NaMgFeF6 (P-31c)

The starting structure is that of LiCaGaF6 (P-31c), with Ga replaced by Fe, Li replaced by Na, and Ca replaced by Mg.

VASP relaxed the atoms and the lattice in PBE+U, with PBE PAW potentials (F, Na_pv, Mg, Fe_pv), a 520 eV cutoff, Gaussian smearing of 0.05 eV, U = 5.3 eV on Fe d and 5×5×3 k-points along the computed cell's own vectors. r2SCAN was run once at that geometry, with no U, from the same starting spins. The spins are collinear and spin–orbit coupling is left out, so no moment has an orbital part. An atom's moment is the part within a sphere round it, so the atoms' moments needn't add up to the cell's. In a test, such moments on V to Ni lay typically 0.2 to 0.4 μB from measured ordered moments. In a test, a search of spin orders like the one below ended with antiparallel spins for three in four known antiferromagnets, and with parallel ones for seven in eight ferromagnets.

Computing times, on virtual CPUs of a shared server
Method | k-points | Work | Runs | Total CPU time
PBE+U (VASP) | 5×5×3 | 1 cell of 18 atoms, relaxed | 4 | 29 min
r2SCAN (VASP) | 5×5×3 | 1 cell of 18 atoms, fixed geometry | 1 | 27 min
A total includes any relaxation, mostly from another method's geometry, and further runs for band edges, spin states, other properties or references, whose cells and meshes can differ.

The PBE+U formation energy is against the pure elements, each relaxed by the same method but with no U on Fe. It includes the fitted corrections of Wang et al. (2021) that the Materials Project uses: −0.462 eV for each F and −2.256 eV for each Fe. In a test on known compounds, such values lay typically 0.05 eV per atom from measured enthalpies, and over 0.18 in one case of ten. It doesn't show whether the crystal is stable against other compounds.

The crystal is trigonal (P-31c). Its 18-atom cell in extended XYZ format, in Å:
18
Lattice="5.3001 0 0 -2.6501 4.59 0 0 0 8.9628" pbc="T T T"
F 4.261 1.36 1.123
F -0.658 1.58 5.605
F 1.611 3.23 5.605
F -0.952 4.37 5.605
F 3.602 0.22 3.358
F 1.992 3.01 1.123
F 1.698 0.22 1.123
F 1.039 1.36 3.358
F 0.658 1.58 7.84
F 3.309 3.01 3.358
F -1.611 3.23 7.84
F 0.952 4.37 7.84
Na 0 3.06 2.241
Na 2.65 1.53 6.722
Mg 0 0 0
Mg 0 0 4.481
Fe 2.65 1.53 2.241
Fe 0 3.06 6.722

Spin moments in μB, in the same order of atoms:
PBE+U: 0.08 −0.08 −0.08 −0.08 0.08 0.08 0.08 0.08 −0.08 0.08 −0.08 −0.08 0.00 0.00 0.00 0.00 4.43 −4.43
r2SCAN: 0.10 −0.10 −0.10 −0.10 0.10 0.10 0.10 0.10 −0.10 0.10 −0.10 −0.10 0.00 0.00 0.00 0.00 4.29 −4.29

Net spin moment of the 18-atom cell: PBE+U gives 0.00 μB, r2SCAN gives 0.00 μB
Formation energy: PBE+U gives −3.125 eV/atom
Volume: PBE+U gives 12.11 Å³ per atom

In PBE+U the state given has antiparallel spins that cancel, and a gap at the computed k-points. Its spins started with sizes of 5 μB on Fe. The crystal was first relaxed from a start with parallel spins, and one other pattern of signs was then tried at that geometry. That lay 1 meV per atom of Fe below the first state, so it was relaxed in its turn and is the one given. The first had parallel spins, with a net moment of 10.00 μB for this cell. So small a difference leaves the true order open. The relaxation kept the symmetry of the atoms and their starting spins. Any distortions of under 0.02 Å were then averaged out.